Relaxed structures: NbWMo2C2

Films of NbWMo2C2 with (001) faces were cut to different thicknesses. Each has the bulk's composition, and bare surfaces. Indices refer to the conventional cell of the ordered crystal (P21). The in-plane lattice was held at the bulk's, and all atoms relaxed.

NbWMo2C2 (P21), relaxed in PBEsol:
{"group": "P2_1", "cell": {"a": 5.214, "b": 4.766, "c": 6.063, "beta": 90.14}, "sites": [["C", "2a", 0.2501, 0.0062, 0.3756], ["C", "2a", 0.2581, 0.4975, 0.8713], ["Mo", "2a", 0.0861, 0.7523, 0.625], ["Mo", "2a", 0.4215, 0.2449, 0.6271], ["Nb", "2a", 0.0785, 0.7421, 0.1302], ["W", "2a", 0.4228, 0.2571, 0.1338]]}

The (001) surface of NbWMo2C2 (P21), 6.1 Å film, relaxed in r2SCAN:
12
Lattice="5.2438 0 0 0 4.7845 0 0 0 17.5015" pbc="T T F"
C 3.879 0.042 6.453
Nb 0.286 3.524 6.582
W 2.328 1.284 6.795
Mo 4.811 1.284 7.915
Mo 3.046 3.459 7.906
C 1.281 4.76 7.979
C 3.949 2.368 9.522
Mo 2.184 1.067 9.595
Mo 0.419 3.677 9.587
W 2.902 3.677 10.706
Nb 4.944 1.132 10.919
C 1.351 2.434 11.049

The (001) surface of NbWMo2C2 (P21), 6.1 Å film, relaxed in PBEsol:
12
Lattice="5.2139 0 0 0 4.7657 0 0 0 17.5015" pbc="T T F"
C 3.861 0.036 6.469
Nb 0.3 3.521 6.592
W 2.306 1.274 6.794
Mo 4.789 1.27 7.929
Mo 3.028 3.455 7.915
C 1.28 4.742 7.998
C 3.92 2.359 9.504
Mo 2.172 1.072 9.586
Mo 0.411 3.653 9.573
W 2.894 3.657 10.707
Nb 4.9 1.138 10.91
C 1.339 2.419 11.032

The (001) surface of NbWMo2C2 (P21), 12.1 Å film, relaxed in r2SCAN:
24
Lattice="5.2438 0 0 0 4.7845 0 0 0 23.5649" pbc="T T F"
C 3.889 0.06 6.444
Nb 0.284 3.529 6.55
W 2.346 1.305 6.775
Mo 4.854 1.29 7.914
Mo 3.036 3.5 7.907
C 1.298 4.755 7.925
Mo 2.169 1.118 9.523
C 3.93 2.418 9.479
Mo 0.48 3.614 9.511
Nb 4.82 1.136 10.972
C 1.35 2.369 10.998
W 3.029 3.612 10.95
W 2.188 1.22 12.615
Nb 0.396 3.528 12.593
C 3.867 4.762 12.567
Mo 3.047 3.51 14.041
C 1.286 0.026 14.086
Mo 4.736 1.222 14.053
C 3.918 2.363 15.64
Mo 2.181 1.108 15.658
Mo 0.362 3.682 15.651
W 2.87 3.697 16.789
Nb 4.932 1.137 17.015
C 1.328 2.452 17.121

The (001) surface of NbWMo2C2 (P21), 12.1 Å film, relaxed in PBEsol:
24
Lattice="5.2139 0 0 0 4.7657 0 0 0 23.5649" pbc="T T F"
C 3.868 0.057 6.471
Nb 0.292 3.529 6.583
W 2.322 1.292 6.792
Mo 4.822 1.27 7.949
Mo 3.019 3.495 7.935
C 1.295 4.742 7.967
Mo 2.162 1.121 9.539
C 3.905 2.404 9.491
Mo 0.47 3.591 9.519
Nb 4.79 1.135 10.984
C 1.336 2.36 11.004
W 3.011 3.597 10.964
W 2.175 1.214 12.601
Nb 0.397 3.518 12.581
C 3.85 4.743 12.561
Mo 4.717 1.209 14.046
Mo 3.024 3.504 14.026
C 1.282 0.021 14.074
Mo 2.167 1.112 15.63
C 3.892 2.359 15.598
Mo 0.364 3.653 15.616
W 2.864 3.675 16.773
Nb 4.895 1.146 16.982
C 1.318 2.44 17.093

The (001) surface of NbWMo2C2 (P21), 18.2 Å film, relaxed in r2SCAN:
36
Lattice="5.2438 0 0 0 4.7845 0 0 0 29.6282" pbc="T T F"
C 3.888 0.073 6.423
Nb 0.278 3.535 6.52
W 2.341 1.311 6.754
Mo 4.855 1.291 7.89
Mo 3.034 3.506 7.883
C 1.296 4.753 7.899
Mo 2.172 1.122 9.494
C 3.928 2.422 9.46
Mo 0.476 3.617 9.484
W 3.023 3.612 10.932
Nb 4.824 1.141 10.951
C 1.348 2.37 10.972
C 3.868 4.765 12.543
W 2.206 1.226 12.588
Nb 0.393 3.537 12.559
Mo 4.772 1.201 14.048
Mo 3.013 3.552 14.033
C 1.293 0.025 14.051
Mo 2.189 1.16 15.595
C 3.909 2.417 15.577
Mo 0.43 3.594 15.58
W 2.996 3.619 17.041
Nb 4.809 1.145 17.07
C 1.334 2.373 17.085
W 2.179 1.22 18.696
Nb 0.379 3.533 18.677
C 3.854 4.762 18.657
Mo 4.727 1.225 20.144
Mo 3.031 3.515 20.135
C 1.274 0.03 20.169
Mo 2.168 1.114 21.745
C 3.907 2.361 21.729
Mo 0.347 3.684 21.738
W 2.861 3.703 22.874
Nb 4.925 1.142 23.108
C 1.315 2.465 23.205

The (001) surface of NbWMo2C2 (P21), 18.2 Å film, relaxed in PBEsol:
36
Lattice="5.2139 0 0 0 4.7657 0 0 0 29.6282" pbc="T T F"
C 3.867 0.065 6.478
Nb 0.288 3.531 6.578
W 2.317 1.297 6.792
Mo 4.824 1.275 7.945
Mo 3.015 3.499 7.935
C 1.291 4.74 7.964
Mo 2.164 1.124 9.533
C 3.903 2.408 9.493
Mo 0.464 3.596 9.516
Nb 4.792 1.141 10.984
C 1.334 2.363 10.999
W 3.006 3.599 10.968
W 2.189 1.22 12.596
Nb 0.393 3.527 12.572
C 3.851 4.747 12.56
Mo 2.996 3.545 14.043
C 1.285 0.022 14.062
Mo 4.747 1.193 14.055
Mo 2.177 1.162 15.585
C 3.888 2.405 15.566
Mo 0.426 3.575 15.573
W 2.983 3.603 17.032
Nb 4.779 1.144 17.057
C 1.322 2.364 17.068
Nb 0.381 3.524 18.644
C 3.838 4.746 18.629
W 2.166 1.216 18.66
C 1.27 0.025 20.135
Mo 4.709 1.213 20.113
Mo 3.009 3.506 20.095
Mo 2.158 1.116 21.693
C 3.881 2.358 21.664
Mo 0.349 3.658 21.683
W 2.856 3.68 22.836
Nb 4.885 1.148 23.05
C 1.306 2.448 23.15
